MnAsP4 (Pna21)

The starting structure is that of LiP5 (Pna21), with Li replaced by Mn, and the P on one of its sites replaced by As.

Method
VASP relaxed the atoms and the lattice in PBE, with PBE PAW potentials (P, Mn_pv, As), a 520 eV cutoff, Gaussian smearing of 0.1 eV and 3×5×4 k-points along the computed cell's own vectors. The spins are collinear and spin–orbit coupling is left out, so no moment has an orbital part. An atom's moment is the part within a sphere round it, so the atoms' moments needn't add up to the cell's.

Computing times, on virtual CPUs of a shared server
Method | k-points | Work | Runs | Total CPU time
PBE (VASP) | 3×5×4 | 1 cell of 24 atoms, relaxed | 6 | 3 h
A total includes any relaxation, mostly from another method's geometry, and further runs for band edges, spin states, other properties or references, whose cells and meshes can differ.

The atoms moved far, or the cell changed much in shape, as it relaxed. So its bonds may not be those of the starting structure. The PBE formation energy is against the pure elements, each relaxed by the same method, and has no fitted corrections. In a test on known compounds, such values lay typically 0.05 eV per atom from measured enthalpies, and over 0.18 in one case of ten. It doesn't show whether the crystal is stable against other compounds.

Structure
The crystal is orthorhombic (Pna21). Its 24-atom cell in POSCAR format:
MnAsP4
1.0
9.7391 0 0
0 5.5787 0
0 0 7.0343
P Mn As
16 4 4
Direct
0.9312 0.8918 0.4232
0.0688 0.1082 0.9232
0.4312 0.6082 0.4232
0.5688 0.3918 0.9232
0.9099 0.8195 0.9417
0.0901 0.1805 0.4417
0.4099 0.6805 0.9417
0.5901 0.3195 0.4417
0.3355 0.4157 0.1516
0.6645 0.5843 0.6516
0.8355 0.0843 0.1516
0.1645 0.9157 0.6516
0.1149 0.561 0.2057
0.8851 0.439 0.7057
0.6149 0.939 0.2057
0.3851 0.061 0.7057
0.9342 0.4264 0.0232
0.0658 0.5736 0.5232
0.4342 0.0736 0.0232
0.5658 0.9264 0.5232
0.2154 0.9634 0.1635
0.7846 0.0366 0.6635
0.7154 0.5366 0.1635
0.2846 0.4634 0.6635

Spin moments in μB, in the same order of atoms:
PBE: 0.00 0.00 0.00 0.00 0.00 0.00 0.00 0.00 0.00 0.00 0.00 0.00 0.00 0.00 0.00 0.00 0.00 0.00 0.00 0.00 0.00 0.00 0.00 0.00

Results
Net spin moment of the 24-atom cell: PBE gives 0.00 μB
Formation energy: PBE gives 0.015 eV/atom
Volume: PBE gives 15.92 Å³ per atom

In PBE the state given has no atom with a moment of 0.1 μB or more, and no gap or one of under 0.1 eV. Its spins started with sizes of 4 μB on Mn. The crystal was first relaxed from a start with parallel spins, and two other patterns of signs were then tried at that geometry. Both ended with much the same moments as the first. An order that wasn't tried may lie lower. The relaxation kept the symmetry of the atoms and their starting spins. Any distortions of under 0.02 Å were then averaged out.